Ca2SnSe3 (P-3m1)

Ca2SnSe3 was modelled from Ca2SnS3 (P-3m1) by replacing S by Se.

Structure relaxed by r2SCAN in the program VASP. Also run on that structure: the hybrid HSE06 (VASP).

Computing times, on virtual CPUs of a shared Intel Xeon server
Method | k-points | One run
r2SCAN (VASP) | 7×7×3 | not given
MS2 (GPAW) | 7×7×3 | 3.8 min on 2 CPUs
MVS (VASP) | 7×7×3 | not given
HSE06 (VASP) | 4×4×2 | not given
M11 (VASP) | 4×4×2 | not given
One run is the wall time to compute the 6-atom cell from scratch, at fixed geometry with those k-points, plus any analysis of its bands, orbitals and charges, which differs between methods.

A mobility here is the drift mobility that phonons alone allow, with no impurities, defects or alloy disorder; a Hall mobility can be 0.6 to 2 times that. It is from the Boltzmann equation at the r2SCAN geometry, with bands fitted to a separate HSE06 run and spin–orbit coupling added. The phonons and couplings are PBEsol's, as the program for them takes no meta-GGA. The phonons are adjusted to match the speeds of sound and zone-centre vibrations of r2SCAN (VASP), and PBEsol's permittivity is lowered by a rule tuned to measured ones. In tests with r2SCAN the mobility was 0.7 to 1.2 times the highest measured one for the purest crystals (Si, Ge, GaAs and InP). Across 33 crystals this ratio was typically 1.3, as it was with PBEsol, and between 0.8 and 5 in four cases out of five. A change of under about 10% can be numerical.

The crystal is trigonal (P-3m1). Its primitive cell in extended XYZ format, in Å:
6
Lattice="4.2249 0 0 -2.1124 3.6589 0 0 0 10.4428" pbc="T T T"
Se 0 0 5.221
Se 0 2.439 8.634
Se 2.112 1.22 1.809
Ca 0 2.439 3.513
Ca 2.112 1.22 6.93
Sn 0 0 0

At 0 K, r2SCAN finds no imaginary vibration at the zone centre.

Property | r2SCAN | HSE06
Band gap (eV) | 1.65 | 1.88
Formation energy (eV/atom) | −1.651 | n/a
Volume per atom (Å³) | 26.90 | n/a
Electron mobility at 300 K (mean over directions), in cm²/(V s) | 93.8 | n/a

In r2SCAN the gap is direct; the valence edge is mainly Se p and Sn s; the conduction edge is mainly Sn p and Se s. M11 typically makes a semiconductor's gap 4.2 eV too wide. The hybrid M11 in the program VASP disagrees on the band gap, giving 5.94 eV. LDA in the program GPAW disagrees on the band gap, giving 1.15 eV.